Mo3MnN4 (P2/m)

Mo3MnN4 was built from Mo3FeN4 (P2/m; itself made from MoN by substitution) by replacing Fe by Mn.

The geometry is from PBE (VASP, 520 eV cutoff) under symmetry constraints. Values from the machine-learned potential SevenNet-0 follow a separate relaxation.

Computing times, on virtual CPUs of a shared server
Method | k-points | One run
PBE (VASP) | 7×13×7 | 3.5 min on 8 CPUs
LAK (VASP) | 7×13×7 | 10 min on 12 CPUs
SevenNet-0 | n/a | under 1 s on 1 CPU
One run is the wall time to compute the 8-atom cell from scratch, at fixed geometry with those k-points, plus any analysis of its bands, orbitals and charges, which differs between methods.

A machine-learned potential finds that this structure, once disturbed, distorts and gains at least 6 meV per atom. The density of states is a broadened average over interpolated bands, and can be 20% or more from the value at the Fermi level itself. The formation energy's elemental references include antiferromagnetic fcc Mn. The spins were started parallel, and another order may lie lower.

Property | PBE | SevenNet-0
Formation energy (eV/atom) | −0.345 | −0.443
Spin moment per atom (μB) | 0.16 | n/a
Volume per atom (Å³) | 9.65 | 9.93
Bulk modulus (GPa) | n/a | 291
Density of states at E_F (states/eV per atom) | 0.57 | n/a

It has no band gap in PBE, and the states at the Fermi level are mainly Mo d and Mn d.

At 0 K, SevenNet-0 finds it unstable, with imaginary vibration at the zone centre (down to 93i cm⁻¹).

data_Mo3MnN4
_symmetry_space_group_name_H-M 'P2/m'
_symmetry_Int_Tables_number 10
_cell_length_a 4.893
_cell_length_b 2.838
_cell_length_c 5.561
_cell_angle_alpha 90
_cell_angle_beta 90.04
_cell_angle_gamma 90
loop_
_atom_site_label
_atom_site_fract_x
_atom_site_fract_y
_atom_site_fract_z
N1 0.161 0.5 0.2367
N2 0.6701 0 0.2452
Mn1 0 0 0
Mo1 0 0 0.5
Mo2 0.5 0.5 0
Mo3 0.5 0.5 0.5